Relaxed structures: KInW2O8

One point defect at a time was put into KInW2O8: O vacancy (1-fold site); O vacancy (3-fold site); K interstitial. The perfect cell has 36 atoms. Its lattice was held, and the atoms relaxed.

KInW2O8 (P-3m1), relaxed in PBEsol:
{"group": "P-3m1", "cell": {"a": 5.857, "c": 7.234}, "sites": [["In", "1a", 0, 0, 0], ["K", "1b", 0, 0, 0.5], ["O", "2d", "1/3", "2/3", 0.5022], ["O", "6i", 0.1654, 0.3308, 0.8191], ["W", "2d", "1/3", "2/3", 0.7427]]}

A neutral O vacancy (1-fold site) in KInW2O8 (P-3m1), 36-atom cell, relaxed in r2SCAN:
{"group": "R3", "cell": {"a": 10.139, "c": 21.604}, "sites": [["In", "9b", 0.0029, 0.6681, 0.6667], ["K", "9b", 0.0043, 0.6564, 0.1669], ["O", "3a", 0, 0, 0.5004], ["O", "3a", 0, 0, 0.8324], ["O", "9b", 0.002, 0.502, 0.7273], ["O", "9b", 0.0043, 0.3437, 0.1664], ["O", "9b", 0.0089, 0.8377, 0.6071], ["O", "9b", 0.1599, 0.6681, 0.9371], ["O", "9b", 0.1656, 0.8295, 0.7299], ["O", "9b", 0.167, 0.3355, 0.3909], ["O", "9b", 0.1692, 0.164, 0.9394], ["W", "3a", 0, 0, 0.262], ["W", "3a", 0, 0, 0.581], ["W", "3a", 0, 0, 0.9129], ["W", "9b", 0.0002, 0.3342, 0.0861]]}

A neutral O vacancy (1-fold site) in KInW2O8 (P-3m1), 36-atom cell, relaxed in PBEsol:
{"group": "R3", "cell": {"a": 10.144, "c": 21.703}, "sites": [["In", "9b", 0.003, 0.6682, 0.3335], ["K", "9b", 0.0048, 0.6558, 0.8335], ["O", "3a", 0, 0, 0.1679], ["O", "3a", 0, 0, 0.5], ["O", "9b", 0.0025, 0.5028, 0.3939], ["O", "9b", 0.0046, 0.3441, 0.8323], ["O", "9b", 0.0078, 0.8366, 0.2739], ["O", "9b", 0.1603, 0.6685, 0.6041], ["O", "9b", 0.1648, 0.8293, 0.3965], ["O", "9b", 0.1671, 0.3351, 0.0574], ["O", "9b", 0.1691, 0.6723, 0.2729], ["W", "3a", 0, 0, 0.2482], ["W", "3a", 0, 0, 0.5802], ["W", "3a", 0, 0, 0.9289], ["W", "9b", 0.0003, 0.3341, 0.7522]]}

A neutral O vacancy (3-fold site) in KInW2O8 (P-3m1), 36-atom cell, relaxed in r2SCAN:
35
Lattice="2.9269 5.0695 -7.2012 2.9269 -5.0695 -7.2012 -5.8537 0 -7.2012" pbc="T T T"
K -0.107 -0.132 -17.922
O 0.014 -1.652 -15.719
O 1.433 0.9 -15.729
O -1.446 0.957 -15.642
In 0.007 0.032 -14.406
In -2.911 -4.687 -14.239
O -1.46 -1.15 -13.309
O 1.459 -0.856 -13.131
O 4.37 -0.773 -13.076
O -0.113 1.678 -13.057
O -1.488 4.329 -13.002
W -2.925 -2.035 -12.868
W 2.936 -1.685 -12.541
W -0.047 3.397 -12.521
O -2.913 -2.51 -11.218
O 0.056 -3.417 -10.851
O 2.911 -1.586 -10.806
O -2.849 1.757 -10.836
O 0.027 3.398 -10.787
K 0.298 0.18 -10.745
O 2.812 1.97 -10.594
W -0.024 -3.33 -9.119
W -2.877 1.727 -9.098
W 2.927 1.879 -8.859
O -0.024 -1.603 -8.62
O -4.344 0.851 -8.58
O 1.428 -4.159 -8.504
O -1.407 0.887 -8.516
O 1.494 0.962 -8.302
O 2.957 3.545 -8.231
In -0.015 -0.006 -7.182
O 1.412 -1.222 -6.084
O -1.492 -0.872 -5.932
O 0.063 1.643 -5.811
K -0.164 -0.094 -3.529

A neutral O vacancy (3-fold site) in KInW2O8 (P-3m1), 36-atom cell, relaxed in PBEsol:
35
Lattice="2.9284 5.0721 -7.2344 2.9284 -5.0721 -7.2344 -5.8568 0 -7.2344" pbc="T T T"
K -0.114 -0.15 -18.007
O 0.021 -1.638 -15.79
O 1.417 0.923 -15.797
O -1.44 0.971 -15.7
In 0.01 0.034 -14.47
In -2.905 -4.689 -14.304
O -1.466 -1.18 -13.409
O 1.459 -0.858 -13.199
O 4.376 -0.792 -13.143
O -0.113 1.656 -13.098
O -1.494 4.314 -13.056
W -2.931 -2.068 -12.977
W 2.935 -1.693 -12.607
W -0.045 3.386 -12.585
O -2.917 -2.563 -11.33
O 0.059 -3.422 -10.88
O 2.906 -1.573 -10.869
O -2.841 1.786 -10.876
K 0.377 0.211 -10.771
O 0.052 3.404 -10.848
O 2.805 1.979 -10.61
W -0.031 -3.318 -9.146
W -2.873 1.738 -9.136
W 2.933 1.896 -8.873
O -0.016 -1.582 -8.668
O -4.345 0.859 -8.63
O -1.397 0.895 -8.56
O 1.414 -4.159 -8.526
O 1.498 0.982 -8.309
O 2.966 3.571 -8.26
In -0.021 -0.001 -7.214
O 1.408 -1.25 -6.147
O -1.495 -0.885 -5.975
O 0.051 1.627 -5.821
K -0.246 -0.089 -3.523

A neutral K interstitial in KInW2O8 (P-3m1), 36-atom cell, spin-polarized, relaxed in r2SCAN:
{"group": "R3", "cell": {"a": 10.139, "c": 21.604}, "sites": [["In", "9b", 0.0044, 0.3364, 0.3342], ["K", "3a", 0, 0, 0.2798], ["K", "9b", 0.0017, 0.3416, 0.1668], ["O", "3a", 0, 0, 0.1657], ["O", "3a", 0, 0, 0.5073], ["O", "3a", 0, 0, 0.838], ["O", "9b", 0.0005, 0.1647, 0.3957], ["O", "9b", 0.0005, 0.1675, 0.7308], ["O", "9b", 0.0006, 0.6557, 0.1645], ["O", "9b", 0.0099, 0.5061, 0.9372], ["O", "9b", 0.0112, 0.1728, 0.0595], ["O", "9b", 0.1682, 0.3443, 0.9358], ["O", "9b", 0.1705, 0.3414, 0.608], ["W", "3a", 0, 0, 0.0848], ["W", "3a", 0, 0, 0.4266], ["W", "3a", 0, 0, 0.7574], ["W", "9b", 0.0037, 0.667, 0.5782]]}

A neutral K interstitial in KInW2O8 (P-3m1), 36-atom cell, spin-polarized, relaxed in PBEsol:
{"group": "R3", "cell": {"a": 10.144, "c": 21.703}, "sites": [["In", "9b", 0.005, 0.3377, 0.6677], ["K", "3a", 0, 0, 0.6121], ["K", "9b", 0.0017, 0.3436, 0.5002], ["O", "3a", 0, 0, 0.1717], ["O", "3a", 0, 0, 0.4991], ["O", "3a", 0, 0, 0.8396], ["O", "9b", 0.0105, 0.1726, 0.3932], ["O", "9b", 0.0106, 0.5061, 0.27], ["O", "9b", 0.0111, 0.677, 0.8315], ["O", "9b", 0.1648, 0, 0.7289], ["O", "9b", 0.1662, 0.4987, 0.7317], ["O", "9b", 0.1671, 0.3441, 0.2687], ["O", "9b", 0.17, 0.8286, 0.9413], ["W", "3a", 0, 0, 0.0913], ["W", "3a", 0, 0, 0.4184], ["W", "3a", 0, 0, 0.7591], ["W", "9b", 0.0007, 0.6705, 0.2449]]}
